Relaxed structures: SiS2

One point defect at a time was put into SiS2: S-on-Si antisite; S vacancy; Si-on-S antisite. The perfect cell has 24 atoms. Its lattice was held, and the atoms relaxed.

A neutral S-on-Si antisite in SiS2 (I-42d), 24-atom cell, relaxed in PBEsol:
24
Lattice="5.5018 0 5.5018 -5.5018 0 5.5018 0 -8.6049 -5.5018" pbc="T T T"
Si -0.001 -6.483 -2.752
S 1.326 -5.357 -1.529
S -1.268 -7.583 -1.412
S -1.78 -5.515 1.25
S -1.429 -0.938 1.208
S -4.235 -7.586 1.411
S 1.154 -7.489 1.426
S 1.539 -3.321 1.45
S 4.166 -5.366 1.52
Si -2.841 -4.342 2.62
S 0.022 -6.26 2.757
Si 2.832 -4.343 2.861
S -1.552 -3.318 4.042
S -1.136 -7.46 4.077
S 4.039 -3.094 4.124
S 1.763 -5.538 4.232
S -4.126 -1.154 4.278
S 1.421 -0.935 4.284
Si -2.754 -2.277 5.497
Si 2.742 -2.107 5.5
Si -5.441 -0.002 5.503
Si -0.063 -0.001 5.501
S -1.39 -1.15 6.72
S 1.442 -3.072 6.883

A neutral S vacancy in SiS2 (I-42d), 24-atom cell, relaxed in PBEsol:
23
Lattice="5.5018 0 5.5018 -5.5018 0 5.5018 0 -8.6049 -5.5018" pbc="T T T"
Si -0.02 -6.467 -2.8
S 1.287 -5.354 -1.508
S -1.263 -7.554 -1.433
S -1.252 -1.178 1.219
S 1.25 -7.494 1.279
S -4.163 -7.546 1.445
S 4.126 -5.378 1.44
S 1.412 -3.21 1.445
S -1.375 -5.378 1.695
Si 2.771 -4.289 2.702
Si 0.092 -6.515 2.793
Si -2.843 -4.241 2.793
S 1.464 -5.402 3.994
S -0.888 -7.886 4.117
S 4.014 -3.202 4.069
S -1.863 -2.87 4.117
S 1.375 -1.076 4.28
Si 2.793 -2.151 5.483
Si -0.042 0 5.483
Si -3.115 -1.867 5.573
Si -5.138 -0.284 5.573
S -1.499 -0.974 6.721
S 1.501 -3.262 6.781

A neutral Si-on-S antisite in SiS2 (I-42d), 24-atom cell, relaxed in PBEsol:
24
Lattice="5.5018 0 5.5018 -5.5018 0 5.5018 0 -8.6049 -5.5018" pbc="T T T"
Si -0.021 -6.47 -2.746
S 1.338 -5.372 -1.499
S -1.268 -7.559 -1.339
S -1.406 -1.033 1.258
S -4.292 -7.559 1.402
S 1.219 -7.497 1.398
S 1.541 -3.197 1.402
S -1.375 -5.378 1.491
S 4.126 -5.378 1.52
Si -0.03 -6.415 2.781
Si -2.721 -4.341 2.781
Si 2.772 -4.286 2.756
Si -4.126 -1.076 3.843
S 1.413 -5.384 4.003
S -1.307 -7.36 4.199
S -1.444 -3.396 4.199
S 4.019 -3.197 4.163
S 1.375 -1.076 4.281
Si -0.028 -8.587 5.452
Si -2.722 -2.169 5.452
Si 2.751 -2.13 5.536
Si 0 -0.021 5.536
S -1.344 -1.118 6.759
S 1.532 -3.259 6.899
